Relaxed structures: Sc3Rh2PdGa3

One point defect at a time was put into Sc3Rh2PdGa3: Ga vacancy; Sc-on-Rh antisite; Ga-on-Rh antisite. The perfect cell has 27 atoms. Its lattice was held, and the atoms relaxed.

A neutral Ga vacancy in Sc3Rh2PdGa3 (P31m), 27-atom cell, relaxed in r2SCAN:
26
Lattice="7.1894 0 3.382 -3.5947 6.2262 3.382 -3.5947 -6.2262 3.382" pbc="T T T"
Ga 0.882 -1.543 1.718
Ga -1.788 0 1.744
Ga 0.882 1.543 1.718
Sc -1.448 -2.545 3.415
Sc 2.952 0 3.394
Sc -1.448 2.545 3.415
Pd 0.021 0 3.664
Rh -0.108 -4.15 5.076
Rh -3.579 -2.112 5.059
Rh 3.647 -2.024 5.071
Ga -2.052 0 5.131
Rh 3.647 2.024 5.071
Rh -3.579 2.112 5.059
Rh -0.108 4.15 5.076
Ga 1.042 -1.77 5.178
Ga 1.042 1.77 5.178
Sc 2.202 -3.82 6.724
Sc -1.443 -2.539 6.743
Sc -4.385 0 6.746
Sc -1.443 2.539 6.743
Sc 2.202 3.82 6.724
Pd -0.049 0 6.765
Sc 2.891 0 6.758
Ga 1.003 -1.767 8.316
Ga 1.003 1.767 8.316
Pd -0.012 0 9.859

A neutral Ga vacancy in Sc3Rh2PdGa3 (P31m), 27-atom cell, relaxed in PBEsol:
26
Lattice="7.1626 0 3.3354 -3.5813 6.203 3.3354 -3.5813 -6.203 3.3354" pbc="T T T"
Ga 0.893 -1.55 1.686
Ga -1.799 0 1.733
Ga 0.893 1.55 1.686
Sc 2.956 0 3.342
Sc -1.433 -2.526 3.369
Sc -1.433 2.526 3.369
Pd 0.03 0 3.602
Rh -0.09 -4.136 5.001
Rh -3.568 -2.105 4.985
Rh 3.628 -2.022 5.01
Ga -2.046 0 5.04
Rh 3.628 2.022 5.01
Rh -3.568 2.105 4.985
Rh -0.09 4.136 5.001
Ga 1.035 -1.762 5.104
Ga 1.035 1.762 5.104
Sc 2.187 -3.812 6.632
Sc -4.366 0 6.648
Sc 2.187 3.812 6.632
Sc -1.438 -2.514 6.655
Pd -0.063 0 6.683
Sc 2.855 0 6.665
Sc -1.438 2.514 6.655
Ga 1.004 -1.763 8.214
Ga 1.004 1.763 8.214
Pd -0.038 0 9.724

A neutral Sc-on-Rh antisite in Sc3Rh2PdGa3 (P31m), 27-atom cell, relaxed in r2SCAN:
{"group": "R3", "cell": {"a": 12.452, "c": 10.146}, "sites": [["Ga", "9b", 0.0867, 0.8529, 0.8251], ["Ga", "9b", 0.087, 0.5771, 0.1685], ["Ga", "9b", 0.0881, 0.8534, 0.185], ["Pd", "9b", 0.0008, 0.6777, 0.0042], ["Rh", "3a", 0, 0, 0.192], ["Rh", "3a", 0, 0, 0.8282], ["Rh", "9b", 0.0005, 0.3369, 0.1662], ["Sc", "3a", 0, 0, 0.4447], ["Sc", "9b", 0.1786, 0.4307, 0.9928], ["Sc", "9b", 0.1931, 0.0618, 0.0036], ["Sc", "9b", 0.1993, 0.4619, 0.333]]}

A neutral Sc-on-Rh antisite in Sc3Rh2PdGa3 (P31m), 27-atom cell, relaxed in PBEsol:
{"group": "R3", "cell": {"a": 12.406, "c": 10.006}, "sites": [["Ga", "9b", 0.0866, 0.5759, 0.1682], ["Ga", "9b", 0.0871, 0.8528, 0.8252], ["Ga", "9b", 0.0885, 0.8531, 0.1846], ["Pd", "9b", 0.0009, 0.6773, 0.0041], ["Rh", "3a", 0, 0, 0.1904], ["Rh", "3a", 0, 0, 0.8287], ["Rh", "9b", 0.0029, 0.3335, 0.4994], ["Sc", "3a", 0, 0, 0.4472], ["Sc", "9b", 0.18, 0.4325, 0.9933], ["Sc", "9b", 0.1929, 0.0618, 0.0036], ["Sc", "9b", 0.1995, 0.4621, 0.3328]]}

A neutral Ga-on-Rh antisite in Sc3Rh2PdGa3 (P31m), 27-atom cell, relaxed in r2SCAN:
{"group": "R3", "cell": {"a": 12.452, "c": 10.146}, "sites": [["Ga", "3a", 0, 0, 0.509], ["Ga", "9b", 0.0905, 0.8486, 0.5039], ["Ga", "9b", 0.0908, 0.8487, 0.1649], ["Ga", "9b", 0.0913, 0.5746, 0.4974], ["Pd", "9b", 0.0028, 0.667, 0.9998], ["Rh", "3a", 0, 0, 0.161], ["Rh", "3a", 0, 0, 0.8312], ["Rh", "9b", 0.0019, 0.3351, 0.167], ["Sc", "9b", 0.1929, 0.4567, 0.339], ["Sc", "9b", 0.1953, 0.4634, 0.9955], ["Sc", "9b", 0.2002, 0.4664, 0.6655]]}

A neutral Ga-on-Rh antisite in Sc3Rh2PdGa3 (P31m), 27-atom cell, relaxed in PBEsol:
{"group": "R3", "cell": {"a": 12.406, "c": 10.006}, "sites": [["Ga", "3a", 0, 0, 0.5095], ["Ga", "9b", 0.0909, 0.8489, 0.5038], ["Ga", "9b", 0.091, 0.8496, 0.1651], ["Ga", "9b", 0.0917, 0.5746, 0.4972], ["Pd", "9b", 0.0028, 0.6672, 0.9998], ["Rh", "3a", 0, 0, 0.1608], ["Rh", "3a", 0, 0, 0.8313], ["Rh", "9b", 0.0017, 0.3349, 0.167], ["Sc", "9b", 0.1932, 0.4562, 0.3386], ["Sc", "9b", 0.1956, 0.463, 0.9959], ["Sc", "9b", 0.2005, 0.0678, 0.9988]]}
